Relaxed structures: Pt3Te4

In Pt3Te4, one Te atom in 16 (site 2 of 2) was replaced by B or N. All runs used one cell of 28 atoms, in which the atoms and the lattice relaxed.

Pt3Te4 (R-3m), relaxed in r2SCAN-L (VASP):
{"group": "R-3m", "cell": {"a": 4.024, "c": 37.246}, "sites": [["Pt", "3a", 0, 0, 0], ["Pt", "6c", 0, 0, 0.1467], ["Te", "6c", 0, 0, 0.2959], ["Te", "6c", 0, 0, 0.447]]}

Pt3Te4 (R-3m), relaxed in HSE06 (our DFT code):
{"group": "R-3m", "cell": {"a": 4.002, "c": 36.161}, "sites": [["Pt", "3a", 0, 0, 0], ["Pt", "6c", 0, 0, 0.1467], ["Te", "6c", 0, 0, 0.2957], ["Te", "6c", 0, 0, 0.447]]}

Pt3Te4 (R-3m), relaxed in optB88-vdW (CP2K):
{"group": "R-3m", "cell": {"a": 4.074, "c": 37.219}, "sites": [["Pt", "3a", 0, 0, 0], ["Pt", "6c", 0, 0, 0.1473], ["Te", "6c", 0, 0, 0.295], ["Te", "6c", 0, 0, 0.4462]]}

B substituting for Te (site 2 of 2) in Pt3Te4 (R-3m), 1 in 16, relaxed in r2SCAN (our DFT code):
{"group": "R3m", "cell": {"a": 7.919, "c": 37.483}, "sites": [["B", "3a", 0, 0, 0.5231], ["Pt", "3a", 0, 0, 0.0003], ["Pt", "3a", 0, 0, 0.1497], ["Pt", "3a", 0, 0, 0.8535], ["Pt", "9b", 0.005, 0.5025, 0.1478], ["Pt", "9b", 0.1667, 0.3334, 0.3344], ["Pt", "9b", 0.1798, 0.3597, 0.1899], ["Te", "3a", 0, 0, 0.2967], ["Te", "3a", 0, 0, 0.4446], ["Te", "3a", 0, 0, 0.7053], ["Te", "9b", 0.0011, 0.5005, 0.7048], ["Te", "9b", 0.0016, 0.5008, 0.2964], ["Te", "9b", 0.1672, 0.3345, 0.8871], ["Te", "9b", 0.1674, 0.3348, 0.7819]]}

B substituting for Te (site 2 of 2) in Pt3Te4 (R-3m), 1 in 16, relaxed in PBEsol (our DFT code):
{"group": "R3m", "cell": {"a": 7.897, "c": 35.552}, "sites": [["B", "3a", 0, 0, 0.5226], ["Pt", "3a", 0, 0, 0.0002], ["Pt", "3a", 0, 0, 0.1501], ["Pt", "3a", 0, 0, 0.854], ["Pt", "9b", 0.0057, 0.5029, 0.1474], ["Pt", "9b", 0.1668, 0.3336, 0.3343], ["Pt", "9b", 0.1791, 0.3582, 0.1909], ["Te", "3a", 0, 0, 0.2949], ["Te", "3a", 0, 0, 0.4421], ["Te", "3a", 0, 0, 0.7071], ["Te", "9b", 0.0012, 0.5006, 0.2947], ["Te", "9b", 0.0015, 0.5007, 0.7063], ["Te", "9b", 0.1672, 0.3343, 0.8894], ["Te", "9b", 0.1678, 0.3356, 0.7801]]}

B substituting for Te (site 2 of 2) in Pt3Te4 (R-3m), 1 in 16, relaxed in r2SCAN-L (VASP):
{"group": "R3m", "cell": {"a": 7.948, "c": 37.727}, "sites": [["B", "3a", 0, 0, 0.9758], ["Pt", "3a", 0, 0, 0.3503], ["Pt", "3a", 0, 0, 0.4999], ["Pt", "3a", 0, 0, 0.6463], ["Pt", "9b", 0.0001, 0.5, 0.4991], ["Pt", "9b", 0.0279, 0.514, 0.6432], ["Pt", "9b", 0.1689, 0.3377, 0.6856], ["Te", "3a", 0, 0, 0.0555], ["Te", "3a", 0, 0, 0.2036], ["Te", "3a", 0, 0, 0.7947], ["Te", "9b", 0.0011, 0.5006, 0.9459], ["Te", "9b", 0.0018, 0.5009, 0.0517], ["Te", "9b", 0.1673, 0.3345, 0.1286], ["Te", "9b", 0.1676, 0.3351, 0.5372]]}

B substituting for Te (site 2 of 2) in Pt3Te4 (R-3m), 1 in 16, relaxed in r2SCAN+D3(BJ) (our DFT code):
{"group": "R3m", "cell": {"a": 7.897, "c": 36.116}, "sites": [["B", "3a", 0, 0, 0.5261], ["Pt", "3a", 0, 0, 0.1496], ["Pt", "3a", 0, 0, 0.8543], ["Pt", "3a", 0, 0, 0.9997], ["Pt", "9b", 0.0044, 0.5022, 0.1473], ["Pt", "9b", 0.1668, 0.3335, 0.3341], ["Pt", "9b", 0.1804, 0.3608, 0.1909], ["Te", "3a", 0, 0, 0.2951], ["Te", "3a", 0, 0, 0.4431], ["Te", "3a", 0, 0, 0.7065], ["Te", "9b", 0.0016, 0.5008, 0.7057], ["Te", "9b", 0.0026, 0.5013, 0.2946], ["Te", "9b", 0.1673, 0.3346, 0.8889], ["Te", "9b", 0.1676, 0.3352, 0.7803]]}

B substituting for Te (site 2 of 2) in Pt3Te4 (R-3m), 1 in 16, relaxed in HSE06 (our DFT code):
{"group": "R3m", "cell": {"a": 7.907, "c": 36.812}, "sites": [["B", "3a", 0, 0, 0.5179], ["Pt", "3a", 0, 0, 0.0008], ["Pt", "3a", 0, 0, 0.1499], ["Pt", "3a", 0, 0, 0.8533], ["Pt", "9b", 0.0065, 0.5033, 0.148], ["Pt", "9b", 0.1668, 0.3335, 0.3348], ["Pt", "9b", 0.1782, 0.3564, 0.1898], ["Te", "3a", 0, 0, 0.297], ["Te", "3a", 0, 0, 0.4439], ["Te", "3a", 0, 0, 0.7059], ["Te", "9b", 0.0011, 0.5005, 0.2968], ["Te", "9b", 0.0011, 0.5006, 0.7053], ["Te", "9b", 0.1673, 0.3346, 0.8872], ["Te", "9b", 0.1676, 0.3351, 0.7818]]}

N substituting for Te (site 2 of 2) in Pt3Te4 (R-3m), 1 in 16, relaxed in r2SCAN (our DFT code):
{"group": "R3m", "cell": {"a": 7.908, "c": 37.229}, "sites": [["N", "3a", 0, 0, 0.5343], ["Pt", "3a", 0, 0, 0.1552], ["Pt", "3a", 0, 0, 0.8533], ["Pt", "3a", 0, 0, 0.9989], ["Pt", "9b", 0.0035, 0.5017, 0.1468], ["Pt", "9b", 0.1668, 0.3335, 0.333], ["Pt", "9b", 0.1879, 0.3758, 0.1911], ["Te", "3a", 0, 0, 0.2951], ["Te", "3a", 0, 0, 0.4445], ["Te", "3a", 0, 0, 0.7041], ["Te", "9b", 0.0012, 0.5006, 0.7038], ["Te", "9b", 0.0015, 0.5007, 0.2946], ["Te", "9b", 0.1685, 0.3369, 0.8862], ["Te", "9b", 0.1719, 0.3438, 0.7827]]}

N substituting for Te (site 2 of 2) in Pt3Te4 (R-3m), 1 in 16, relaxed in PBEsol (our DFT code):
{"group": "R3m", "cell": {"a": 7.88, "c": 35.428}, "sites": [["N", "3a", 0, 0, 0.9641], ["Pt", "3a", 0, 0, 0.3446], ["Pt", "3a", 0, 0, 0.5011], ["Pt", "3a", 0, 0, 0.6466], ["Pt", "9b", 0.0007, 0.5003, 0.5002], ["Pt", "9b", 0.0431, 0.5216, 0.6416], ["Pt", "9b", 0.1683, 0.3366, 0.6874], ["Te", "3a", 0, 0, 0.0579], ["Te", "3a", 0, 0, 0.2062], ["Te", "3a", 0, 0, 0.7939], ["Te", "9b", 0.0037, 0.5019, 0.9453], ["Te", "9b", 0.0113, 0.5057, 0.0527], ["Te", "9b", 0.1672, 0.3343, 0.5402], ["Te", "9b", 0.1675, 0.335, 0.1279]]}

N substituting for Te (site 2 of 2) in Pt3Te4 (R-3m), 1 in 16, relaxed in r2SCAN-L (VASP):
{"group": "R3m", "cell": {"a": 7.939, "c": 37.534}, "sites": [["N", "3a", 0, 0, 0.5343], ["Pt", "3a", 0, 0, 0.1549], ["Pt", "3a", 0, 0, 0.8534], ["Pt", "3a", 0, 0, 0.9988], ["Pt", "9b", 0.0032, 0.5016, 0.1468], ["Pt", "9b", 0.1668, 0.3336, 0.333], ["Pt", "9b", 0.1875, 0.3749, 0.1911], ["Te", "3a", 0, 0, 0.2952], ["Te", "3a", 0, 0, 0.4443], ["Te", "3a", 0, 0, 0.7043], ["Te", "9b", 0.0015, 0.5007, 0.7038], ["Te", "9b", 0.0019, 0.501, 0.2946], ["Te", "9b", 0.1683, 0.3367, 0.8865], ["Te", "9b", 0.1718, 0.3436, 0.7825]]}

N substituting for Te (site 2 of 2) in Pt3Te4 (R-3m), 1 in 16, relaxed in r2SCAN+D3(BJ) (our DFT code):
{"group": "R3m", "cell": {"a": 7.88, "c": 35.993}, "sites": [["N", "3a", 0, 0, 0.0361], ["Pt", "3a", 0, 0, 0.3538], ["Pt", "3a", 0, 0, 0.4985], ["Pt", "3a", 0, 0, 0.6548], ["Pt", "9b", 0.0036, 0.5018, 0.6463], ["Pt", "9b", 0.1669, 0.3339, 0.833], ["Pt", "9b", 0.1877, 0.3754, 0.6919], ["Te", "3a", 0, 0, 0.2056], ["Te", "3a", 0, 0, 0.794], ["Te", "3a", 0, 0, 0.9428], ["Te", "9b", 0.002, 0.501, 0.2049], ["Te", "9b", 0.0025, 0.5013, 0.7932], ["Te", "9b", 0.1685, 0.337, 0.3878], ["Te", "9b", 0.1718, 0.3436, 0.2811]]}

N substituting for Te (site 2 of 2) in Pt3Te4 (R-3m), 1 in 16, relaxed in HSE06 (our DFT code):
{"group": "R3m", "cell": {"a": 7.892, "c": 36.579}, "sites": [["N", "3a", 0, 0, 0.5336], ["Pt", "3a", 0, 0, 0.156], ["Pt", "3a", 0, 0, 0.8531], ["Pt", "3a", 0, 0, 0.9993], ["Pt", "9b", 0.0038, 0.5019, 0.1466], ["Pt", "9b", 0.1668, 0.3336, 0.333], ["Pt", "9b", 0.1883, 0.3766, 0.191], ["Te", "3a", 0, 0, 0.295], ["Te", "3a", 0, 0, 0.4443], ["Te", "3a", 0, 0, 0.7043], ["Te", "9b", 0.0002, 0.5001, 0.2948], ["Te", "9b", 0.0006, 0.5003, 0.7041], ["Te", "9b", 0.1689, 0.3377, 0.886], ["Te", "9b", 0.1725, 0.345, 0.7826]]}

N substituting for Te (site 2 of 2) in Pt3Te4 (R-3m), 1 in 16, relaxed in optB88-vdW (CP2K):
{"group": "R3m", "cell": {"a": 8.039, "c": 37.375}, "sites": [["N", "3a", 0, 0, 0.965], ["Pt", "3a", 0, 0, 0.3444], ["Pt", "3a", 0, 0, 0.5014], ["Pt", "3a", 0, 0, 0.6473], ["Pt", "9b", 0.0005, 0.5002, 0.5004], ["Pt", "9b", 0.0448, 0.5224, 0.6424], ["Pt", "9b", 0.1682, 0.3365, 0.6861], ["Te", "3a", 0, 0, 0.0566], ["Te", "3a", 0, 0, 0.2058], ["Te", "3a", 0, 0, 0.7947], ["Te", "9b", 0.0025, 0.5012, 0.9458], ["Te", "9b", 0.01, 0.505, 0.0517], ["Te", "9b", 0.1676, 0.3352, 0.1287], ["Te", "9b", 0.1679, 0.3358, 0.5399]]}
